Relaxed structures: BaAl2HfO6

In BaAl2HfO6, every Ba atom was replaced by Ca, Sr or Pb. Each began in the structure of BaAl2HfO6, and the atoms and the lattice relaxed within its symmetry.

SrAl2HfO6 (Imm2), unstable to distortion according to a learned potential, relaxed in PBE (VASP):
{"group": "Imm2", "cell": {"a": 5.377, "b": 7.509, "c": 5.25}, "sites": [["Al", "4d", 0, 0.258, 0.5007], ["Hf", "2a", 0, 0, 0.9613], ["O", "2a", 0, 0, 0.3568], ["O", "2b", 0, 0.5, 0.5649], ["O", "8e", 0.2248, 0.1934, 0.7774], ["Sr", "2b", 0, 0.5, 0.0062]]}

SrAl2HfO6 (Imm2), held on the lattice of BaAl2HfO6, relaxed in PBE (VASP):
{"group": "Imm2", "cell": {"a": 5.537, "b": 7.596, "c": 5.356}, "sites": [["Al", "4d", 0, 0.2604, 0.5015], ["Hf", "2a", 0, 0, 0.9573], ["O", "2a", 0, 0, 0.3475], ["O", "2b", 0, 0.5, 0.5676], ["O", "8e", 0.2227, 0.191, 0.7794], ["Sr", "2b", 0, 0.5, 0.0069]]}
